Mg6VMn6 (C222)

The starting structure is that of HfMn6Sn6 (P6/mmm), with Hf replaced by V, and Sn replaced by Mg.

Method
VASP relaxed the atoms and the lattice in PBE, with PBE PAW potentials (Mg, V_pv, Mn_pv), a 520 eV cutoff, Gaussian smearing of 0.1 eV and 6×6×3 k-points along the computed cell's own vectors. The spins are collinear and spin–orbit coupling is left out, so no moment has an orbital part. An atom's moment is the part within a sphere round it, so the atoms' moments needn't add up to the cell's. In a test, such moments on V to Ni lay typically 0.2 to 0.4 μB from measured ordered moments. In a test, a search of spin orders like the one below ended with antiparallel spins for three in four known antiferromagnets, and with parallel ones for seven in eight ferromagnets.

Computing times, on virtual CPUs of a shared server
Method | k-points | Work | Runs | Total CPU time
PBE (VASP) | 6×6×3 | 1 cell of 13 atoms, relaxed | 14 | 4.4 h
A total includes any relaxation, mostly from another method's geometry, and further runs for band edges, spin states, other properties or references, whose cells and meshes can differ.

A machine-learned potential finds that the relaxed structure, once disturbed, distorts and gains about 33 meV per atom or more. The relaxed crystal lies within 0.1 Å of the higher symmetry Cmmm. In a test of crystals so near a higher symmetry, about one in twenty had stopped over 1 meV per atom short of its minimum. The PBE formation energy is against the pure elements, each relaxed by the same method, and has no fitted corrections. In a test on known compounds, such values lay typically 0.05 eV per atom from measured enthalpies, and over 0.18 in one case of ten.

Results
Property | Method and value
Net spin moment of the 13-atom cell | PBE gives 2.71 μB
Formation energy | PBE gives 0.368 eV/atom
Volume | PBE gives 16.90 Å³ per atom

In PBE the state given has antiparallel spins that don't cancel, and no gap or one of under 0.1 eV. Its spins started with sizes of 2.5 μB on V and 4 μB on Mn. The crystal was first relaxed from a start with parallel spins, and two other patterns of signs were then tried at that geometry. The lower lay 154 meV per atom of Mn or V below the first state, so it was relaxed in its turn and is the one given. The first had parallel spins, with a net moment of 22.30 μB for this cell. An order that wasn't tried may lie lower. The relaxation kept the symmetry of the atoms and their starting spins. Any distortions of under 0.02 Å were then averaged out. The crystal started in the space group P6/mmm and ended in C222. That change may belong to this one state at 0 K, and need not be seen in a sample.

As the formation energy is positive, the crystal is unstable against its elements in this method.

Structure
The crystal is orthorhombic (C222). Its 13-atom cell in fractional coordinates:
a, b, c = 5.067, 5.147, 9.677 Å; α, β, γ = 90°, 90°, 119.48°
Mg 0.3338 0.6675 0
Mg 0.3354 0.6707 0.5
Mg 0 0 0.3431
Mg 0 0 0.6569
Mg 0.6662 0.3325 0
Mg 0.6646 0.3293 0.5
V 0 0 0
Mn 0 0.5 0.235
Mn 0 0.5 0.7617
Mn 0.5 0.5 0.2383
Mn 0.5 0.5 0.765
Mn 0.5 0 0.2361
Mn 0.5 0 0.7639

Spin moments in μB, in the same order of atoms:
PBE: −0.01 −0.01 −0.01 −0.01 −0.01 −0.01 −2.46 −2.91 2.88 2.88 −2.91 2.91 2.91